Relaxed structures: EuNiSi2

Films of EuNiSi2 with (001) faces were cut to different thicknesses. Each has the bulk's composition, and bare surfaces. The in-plane lattice was held at the bulk's, and all atoms relaxed.

EuNiSi2 (Cmcm), spin-polarized, not the ground state, relaxed in PBEsol:
{"group": "Cmcm", "cell": {"a": 4.084, "b": 16.303, "c": 3.992}, "sites": [["Eu", "4c", 0, 0.1072, 0.75], ["Ni", "4c", 0, 0.3196, 0.75], ["Si", "4c", 0, 0.2495, 0.25], ["Si", "4c", 0, 0.4585, 0.75]]}

EuNiSi2 (Cmcm), spin-polarized, not the ground state, relaxed in r2SCAN:
{"group": "Cmcm", "cell": {"a": 4.153, "b": 16.486, "c": 4.011}, "sites": [["Eu", "4c", 0, 0.1075, 0.75], ["Ni", "4c", 0, 0.3192, 0.75], ["Si", "4c", 0, 0.2496, 0.25], ["Si", "4c", 0, 0.4585, 0.75]]}

The (001) surface of EuNiSi2 (Cmcm), 4.0 Å film, spin-polarized, not the ground state, relaxed in PBEsol:
8
Lattice="8.4031 -0.0005 0 -0.9923 3.9617 0 0 0 14.9964" pbc="T T F"
Eu 1.684 0.422 6.324
Si 3.539 2.992 6.528
Ni 5.066 1.269 6.574
Si 7.22 1.808 6.611
Si 0.19 2.153 8.385
Ni 2.345 2.692 8.422
Si 3.872 0.97 8.469
Eu 5.727 3.539 8.673

The (001) surface of EuNiSi2 (Cmcm), 4.0 Å film, spin-polarized, not the ground state, relaxed in r2SCAN:
8
Lattice="8.5003 -0.0116 0 -1.009 4.0285 0 0 0 14.9964" pbc="T T F"
Eu 1.693 0.424 6.257
Ni 5.129 1.285 6.594
Si 7.296 1.827 6.629
Si 3.62 3.047 6.564
Si 3.871 0.97 8.432
Si 0.196 2.19 8.367
Ni 2.362 2.732 8.403
Eu 5.798 3.593 8.74

The (001) surface of EuNiSi2 (Cmcm), 6.0 Å film, spin-polarized, not the ground state, relaxed in PBEsol:
12
Lattice="8.4031 -0.0005 0 -0.9923 3.9617 0 0 0 16.9928" pbc="T T F"
Eu 1.673 0.419 6.393
Si 7.261 1.819 6.529
Si 3.528 2.989 6.522
Ni 5.04 1.262 6.555
Si 3.907 0.979 8.496
Si 0.116 2.134 8.496
Ni 2.325 2.688 8.496
Eu 5.755 3.546 8.496
Ni 5.04 1.262 10.438
Si 7.261 1.819 10.464
Si 3.528 2.989 10.471
Eu 1.673 0.419 10.6

The (001) surface of EuNiSi2 (Cmcm), 6.0 Å film, spin-polarized, not the ground state, relaxed in r2SCAN:
12
Lattice="8.5003 -0.0116 0 -1.009 4.0285 0 0 0 16.9928" pbc="T T F"
Eu 1.686 0.422 6.338
Si 7.339 1.838 6.528
Si 3.582 3.038 6.539
Ni 5.09 1.275 6.566
Si 3.944 0.988 8.496
Si 0.108 2.168 8.496
Ni 2.348 2.729 8.496
Eu 5.829 3.601 8.496
Ni 5.09 1.275 10.427
Si 7.339 1.838 10.465
Si 3.582 3.038 10.454
Eu 1.686 0.422 10.655

The (001) surface of EuNiSi2 (Cmcm), 8.0 Å film, spin-polarized, not the ground state, relaxed in PBEsol:
16
Lattice="8.4031 -0.0005 0 -0.9923 3.9617 0 0 0 18.9892" pbc="T T F"
Eu 1.688 0.423 6.379
Ni 5.058 1.267 6.506
Si 7.28 1.823 6.512
Si 3.527 2.989 6.52
Si 3.957 0.991 8.478
Si 0.132 2.138 8.467
Ni 2.349 2.694 8.487
Eu 5.738 3.542 8.503
Eu 1.673 0.419 10.486
Ni 5.061 1.268 10.502
Si 7.279 1.823 10.523
Si 3.454 2.97 10.511
Si 3.883 0.973 12.469
Si 0.131 2.138 12.477
Ni 2.353 2.694 12.483
Eu 5.723 3.539 12.61

The (001) surface of EuNiSi2 (Cmcm), 8.0 Å film, spin-polarized, not the ground state, relaxed in r2SCAN:
16
Lattice="8.5003 -0.0116 0 -1.009 4.0285 0 0 0 18.9892" pbc="T T F"
Eu 1.719 0.431 6.308
Ni 5.127 1.284 6.508
Si 7.362 1.844 6.507
Si 3.592 3.04 6.518
Si 0.133 2.174 8.445
Si 4.013 1.005 8.466
Ni 2.388 2.739 8.473
Eu 5.811 3.596 8.518
Eu 1.68 0.421 10.471
Ni 5.103 1.278 10.516
Si 7.358 1.843 10.544
Si 3.478 3.012 10.523
Si 3.899 0.977 12.471
Si 0.129 2.173 12.483
Ni 2.364 2.733 12.481
Eu 5.772 3.586 12.681
